Relaxed structures: Mg3ZnO4

Films of Mg3ZnO4 with (100) faces were cut to different thicknesses. Each has the bulk's composition, and bare surfaces. The in-plane lattice was held at the bulk's, and all atoms relaxed.

Mg3ZnO4 (I4/mmm), relaxed in PBE (VASP):
{"group": "I4/mmm", "cell": {"a": 4.268, "c": 8.558}, "sites": [["Mg", "2b", 0, 0, 0.5], ["Mg", "4d", 0, 0.5, 0.25], ["O", "4c", 0, 0.5, 0], ["O", "4e", 0, 0, 0.2552], ["Zn", "2a", 0, 0, 0]]}

The (100) surface of Mg3ZnO4 (I4/mmm), 4.3 Å film, relaxed in PBE (VASP):
16
Lattice="8.5577 0 0 0 4.2676 0 0 0 15.1338" pbc="T T F"
O 0 0 6.401
Mg 2.145 0 6.53
O 4.279 0 6.491
Mg 6.412 0 6.53
Mg 0 2.134 6.524
O 2.122 2.134 6.489
O 6.436 2.134 6.489
Zn 4.279 2.134 6.56
Zn 0 0 8.574
O 2.157 0 8.645
Mg 4.279 0 8.609
O 6.401 0 8.645
O 0 2.134 8.643
Mg 2.134 2.134 8.604
Mg 6.424 2.134 8.604
O 4.279 2.134 8.733

The (100) surface of Mg3ZnO4 (I4/mmm), 6.4 Å film, relaxed in PBE (VASP):
24
Lattice="8.5577 0 0 0 4.2676 0 0 0 17.2676" pbc="T T F"
O 0 0 6.444
Mg 2.144 0 6.533
O 4.279 0 6.467
Mg 6.413 0 6.533
Mg 0 2.134 6.54
O 2.116 2.134 6.494
Zn 4.279 2.134 6.492
O 6.442 2.134 6.494
Zn 0 0 8.634
O 2.186 0 8.634
Mg 4.279 0 8.634
O 6.372 0 8.634
O 0 2.134 8.634
Mg 2.158 2.134 8.634
O 4.279 2.134 8.634
Mg 6.4 2.134 8.634
Mg 2.144 0 10.734
Mg 6.413 0 10.734
Mg 0 2.134 10.728
O 0 0 10.823
O 4.279 0 10.8
O 2.116 2.134 10.774
Zn 4.279 2.134 10.776
O 6.442 2.134 10.774

The (100) surface of Mg3ZnO4 (I4/mmm), 8.5 Å film, relaxed in PBE (VASP):
32
Lattice="8.5577 0 0 0 4.2676 0 0 0 19.4013" pbc="T T F"
O 0 0 6.427
Mg 2.151 0 6.535
O 4.279 0 6.473
Mg 6.406 0 6.535
Mg 0 2.134 6.533
O 2.12 2.134 6.495
Zn 4.279 2.134 6.503
O 6.438 2.134 6.495
Zn 0 0 8.591
O 2.186 0 8.639
Mg 4.279 0 8.64
O 6.372 0 8.639
O 0 2.134 8.627
Mg 2.152 2.134 8.636
Mg 6.405 2.134 8.636
O 4.279 2.134 8.655
O 0 0 10.746
Mg 2.127 0 10.766
O 4.279 0 10.774
Mg 6.431 0 10.766
Mg 0 2.134 10.761
O 2.093 2.134 10.763
Zn 4.279 2.134 10.81
O 6.465 2.134 10.763
Zn 0 0 12.898
O 2.159 0 12.906
Mg 4.279 0 12.869
O 6.399 0 12.906
O 0 2.134 12.928
Mg 2.127 2.134 12.866
Mg 6.43 2.134 12.866
O 4.279 2.134 12.974

The (100) surface of Mg3ZnO4 (I4/mmm), 10.7 Å film, relaxed in PBE (VASP):
40
Lattice="8.5577 0 0 0 4.2676 0 0 0 21.5351" pbc="T T F"
O 0 0 6.43
Mg 2.149 0 6.535
O 4.279 0 6.47
Mg 6.409 0 6.535
Mg 0 2.134 6.533
O 2.119 2.134 6.494
Zn 4.279 2.134 6.496
O 6.439 2.134 6.494
Zn 0 0 8.599
O 2.183 0 8.639
Mg 4.279 0 8.635
O 6.375 0 8.639
O 0 2.134 8.629
Mg 2.147 2.134 8.637
O 4.279 2.134 8.643
Mg 6.41 2.134 8.637
O 0 0 10.768
Mg 2.131 0 10.768
O 4.279 0 10.768
Mg 6.427 0 10.768
Mg 0 2.134 10.768
O 2.092 2.134 10.768
Zn 4.279 2.134 10.768
O 6.466 2.134 10.768
Zn 0 0 12.936
O 2.183 0 12.896
Mg 4.279 0 12.9
O 6.375 0 12.896
O 0 2.134 12.906
Mg 2.147 2.134 12.899
O 4.279 2.134 12.893
Mg 6.41 2.134 12.899
Mg 2.149 0 15
Mg 6.409 0 15
Mg 0 2.134 15.002
O 2.119 2.134 15.041
Zn 4.279 2.134 15.039
O 6.439 2.134 15.041
O 0 0 15.106
O 4.279 0 15.065
